Relaxed structures: PbSiGe6

Biaxial strain was applied to PbSiGe6 in the (001) plane. Positive strain is tensile. The atoms and the rest of the lattice relaxed, so that the only stress is the imposed one.

PbSiGe6 (I-4), relaxed in optB86b-vdW (VASP):
{"group": "I-4", "cell": {"a": 5.872, "c": 11.756}, "sites": [["Ge", "2b", 0, 0, 0.5], ["Ge", "2d", 0, 0.5, 0.75], ["Ge", "8g", 0.2281, 0.7614, 0.3672], ["Pb", "2a", 0, 0, 0], ["Si", "2c", 0, 0.5, 0.25]]}

PbSiGe6 (I-4), relaxed in r2SCAN+SOC (our DFT code):
{"group": "I-4", "cell": {"a": 5.792, "c": 11.583}, "sites": [["Ge", "2b", 0, 0, 0.5], ["Ge", "2d", 0, 0.5, 0.75], ["Ge", "8g", 0.2291, 0.7622, 0.3676], ["Pb", "2a", 0, 0, 0], ["Si", "2c", 0, 0.5, 0.25]]}

PbSiGe6 (I-4), +1% biaxial strain in the (001) plane, relaxed in r2SCAN (our DFT code):
{"group": "I-4", "cell": {"a": 5.855, "c": 11.502}, "sites": [["Ge", "2b", 0, 0, 0.5], ["Ge", "2d", 0, 0.5, 0.75], ["Ge", "8g", 0.2287, 0.7624, 0.3675], ["Pb", "2a", 0, 0, 0], ["Si", "2c", 0, 0.5, 0.25]]}

PbSiGe6 (I-4), +1% biaxial strain in the (001) plane, relaxed in PBEsol (our DFT code):
{"group": "I-4", "cell": {"a": 5.849, "c": 11.485}, "sites": [["Ge", "2b", 0, 0, 0.5], ["Ge", "2d", 0, 0.5, 0.75], ["Ge", "8g", 0.2286, 0.7624, 0.3673], ["Pb", "2a", 0, 0, 0], ["Si", "2c", 0, 0.5, 0.25]]}

PbSiGe6 (I-4), +1% biaxial strain in the (001) plane, relaxed in optB86b-vdW (VASP):
{"group": "I-4", "cell": {"a": 5.931, "c": 11.653}, "sites": [["Ge", "2b", 0, 0, 0.5], ["Ge", "2d", 0, 0.5, 0.75], ["Ge", "8g", 0.2281, 0.7612, 0.3673], ["Pb", "2a", 0, 0, 0], ["Si", "2c", 0, 0.5, 0.25]]}

PbSiGe6 (I-4), +1% biaxial strain in the (001) plane, relaxed in r2SCAN+SOC (our DFT code):
{"group": "I-4", "cell": {"a": 5.85, "c": 11.496}, "sites": [["Ge", "2b", 0, 0, 0.5], ["Ge", "2d", 0, 0.5, 0.75], ["Ge", "8g", 0.2291, 0.7621, 0.3676], ["Pb", "2a", 0, 0, 0], ["Si", "2c", 0, 0.5, 0.25]]}

PbSiGe6 (I-4), +1% biaxial strain in the (001) plane, relaxed in HSE06 (our DFT code):
{"group": "I-4", "cell": {"a": 5.858, "c": 11.507}, "sites": [["Ge", "2b", 0, 0, 0.5], ["Ge", "2d", 0, 0.5, 0.75], ["Ge", "8g", 0.2295, 0.7617, 0.3677], ["Pb", "2a", 0, 0, 0], ["Si", "2c", 0, 0.5, 0.25]]}

PbSiGe6 (I-4), +2% biaxial strain in the (001) plane, relaxed in r2SCAN (our DFT code):
{"group": "I-4", "cell": {"a": 5.913, "c": 11.413}, "sites": [["Ge", "2b", 0, 0, 0.5], ["Ge", "2d", 0, 0.5, 0.75], ["Ge", "8g", 0.2288, 0.7623, 0.3675], ["Pb", "2a", 0, 0, 0], ["Si", "2c", 0, 0.5, 0.25]]}

PbSiGe6 (I-4), +2% biaxial strain in the (001) plane, relaxed in PBEsol (our DFT code):
{"group": "I-4", "cell": {"a": 5.907, "c": 11.383}, "sites": [["Ge", "2b", 0, 0, 0.5], ["Ge", "2d", 0, 0.5, 0.75], ["Ge", "8g", 0.2286, 0.7623, 0.3673], ["Pb", "2a", 0, 0, 0], ["Si", "2c", 0, 0.5, 0.25]]}

PbSiGe6 (I-4), +2% biaxial strain in the (001) plane, relaxed in optB86b-vdW (VASP):
{"group": "I-4", "cell": {"a": 5.99, "c": 11.548}, "sites": [["Ge", "2b", 0, 0, 0.5], ["Ge", "2d", 0, 0.5, 0.75], ["Ge", "8g", 0.2282, 0.7611, 0.3673], ["Pb", "2a", 0, 0, 0], ["Si", "2c", 0, 0.5, 0.25]]}

PbSiGe6 (I-4), +2% biaxial strain in the (001) plane, relaxed in r2SCAN+SOC (our DFT code):
{"group": "I-4", "cell": {"a": 5.908, "c": 11.406}, "sites": [["Ge", "2b", 0, 0, 0.5], ["Ge", "2d", 0, 0.5, 0.75], ["Ge", "8g", 0.2292, 0.762, 0.3677], ["Pb", "2a", 0, 0, 0], ["Si", "2c", 0, 0.5, 0.25]]}

PbSiGe6 (I-4), +2% biaxial strain in the (001) plane, relaxed in HSE06 (our DFT code):
{"group": "I-4", "cell": {"a": 5.916, "c": 11.421}, "sites": [["Ge", "2b", 0, 0, 0.5], ["Ge", "2d", 0, 0.5, 0.75], ["Ge", "8g", 0.2295, 0.7616, 0.3678], ["Pb", "2a", 0, 0, 0], ["Si", "2c", 0, 0.5, 0.25]]}

PbSiGe6 (I-4), +3% biaxial strain in the (001) plane, relaxed in r2SCAN (our DFT code):
{"group": "I-4", "cell": {"a": 5.971, "c": 11.321}, "sites": [["Ge", "2b", 0, 0, 0.5], ["Ge", "2d", 0, 0.5, 0.75], ["Ge", "8g", 0.2288, 0.7622, 0.3676], ["Pb", "2a", 0, 0, 0], ["Si", "2c", 0, 0.5, 0.25]]}

PbSiGe6 (I-4), +3% biaxial strain in the (001) plane, relaxed in PBEsol (our DFT code):
{"group": "I-4", "cell": {"a": 5.965, "c": 11.279}, "sites": [["Ge", "2b", 0, 0, 0.5], ["Ge", "2d", 0, 0.5, 0.75], ["Ge", "8g", 0.2287, 0.7621, 0.3673], ["Pb", "2a", 0, 0, 0], ["Si", "2c", 0, 0.5, 0.25]]}

PbSiGe6 (I-4), +3% biaxial strain in the (001) plane, relaxed in optB86b-vdW (VASP):
{"group": "I-4", "cell": {"a": 6.048, "c": 11.44}, "sites": [["Ge", "2b", 0, 0, 0.5], ["Ge", "2d", 0, 0.5, 0.75], ["Ge", "8g", 0.2282, 0.761, 0.3673], ["Pb", "2a", 0, 0, 0], ["Si", "2c", 0, 0.5, 0.25]]}

PbSiGe6 (I-4), +3% biaxial strain in the (001) plane, relaxed in r2SCAN+SOC (our DFT code):
{"group": "I-4", "cell": {"a": 5.966, "c": 11.315}, "sites": [["Ge", "2b", 0, 0, 0.5], ["Ge", "2d", 0, 0.5, 0.75], ["Ge", "8g", 0.2292, 0.7619, 0.3677], ["Pb", "2a", 0, 0, 0], ["Si", "2c", 0, 0.5, 0.25]]}

PbSiGe6 (I-4), +3% biaxial strain in the (001) plane, relaxed in HSE06 (our DFT code):
{"group": "I-4", "cell": {"a": 5.974, "c": 11.333}, "sites": [["Ge", "2b", 0, 0, 0.5], ["Ge", "2d", 0, 0.5, 0.75], ["Ge", "8g", 0.2295, 0.7615, 0.3678], ["Pb", "2a", 0, 0, 0], ["Si", "2c", 0, 0.5, 0.25]]}

PbSiGe6 (I-4), +3% biaxial strain in the (001) plane, relaxed in LDA (CP2K):
{"group": "I-4", "cell": {"a": 5.87, "c": 11.116}, "sites": [["Ge", "2b", 0, 0, 0.5], ["Ge", "2d", 0, 0.5, 0.75], ["Ge", "8g", 0.231, 0.7611, 0.3683], ["Pb", "2a", 0, 0, 0], ["Si", "2c", 0, 0.5, 0.25]]}

PbSiGe6 (I-4), +3% biaxial strain in the (001) plane, other dimensions held, relaxed in r2SCAN (our DFT code):
{"group": "I-4", "cell": {"a": 5.971, "c": 11.591}, "sites": [["Ge", "2b", 0, 0, 0.5], ["Ge", "2d", 0, 0.5, 0.75], ["Ge", "8g", 0.2288, 0.762, 0.3677], ["Pb", "2a", 0, 0, 0], ["Si", "2c", 0, 0.5, 0.25]]}

PbSiGe6 (I-4), +3% biaxial strain in the (001) plane, other dimensions held, relaxed in PBEsol (our DFT code):
{"group": "I-4", "cell": {"a": 5.965, "c": 11.583}, "sites": [["Ge", "2b", 0, 0, 0.5], ["Ge", "2d", 0, 0.5, 0.75], ["Ge", "8g", 0.2287, 0.7619, 0.3675], ["Pb", "2a", 0, 0, 0], ["Si", "2c", 0, 0.5, 0.25]]}

PbSiGe6 (I-4), +3% biaxial strain in the (001) plane, other dimensions held, relaxed in optB86b-vdW (VASP):
{"group": "I-4", "cell": {"a": 6.048, "c": 11.757}, "sites": [["Ge", "2b", 0, 0, 0.5], ["Ge", "2d", 0, 0.5, 0.75], ["Ge", "8g", 0.2282, 0.7608, 0.3675], ["Pb", "2a", 0, 0, 0], ["Si", "2c", 0, 0.5, 0.25]]}

PbSiGe6 (I-4), +3% biaxial strain in the (001) plane, other dimensions held, relaxed in r2SCAN+SOC (our DFT code):
{"group": "I-4", "cell": {"a": 5.966, "c": 11.583}, "sites": [["Ge", "2b", 0, 0, 0.5], ["Ge", "2d", 0, 0.5, 0.75], ["Ge", "8g", 0.2292, 0.7617, 0.3678], ["Pb", "2a", 0, 0, 0], ["Si", "2c", 0, 0.5, 0.25]]}

PbSiGe6 (I-4), +3% biaxial strain in the (001) plane, other dimensions held, relaxed in HSE06 (our DFT code):
{"group": "I-4", "cell": {"a": 5.974, "c": 11.593}, "sites": [["Ge", "2b", 0, 0, 0.5], ["Ge", "2d", 0, 0.5, 0.75], ["Ge", "8g", 0.2296, 0.7613, 0.3679], ["Pb", "2a", 0, 0, 0], ["Si", "2c", 0, 0.5, 0.25]]}
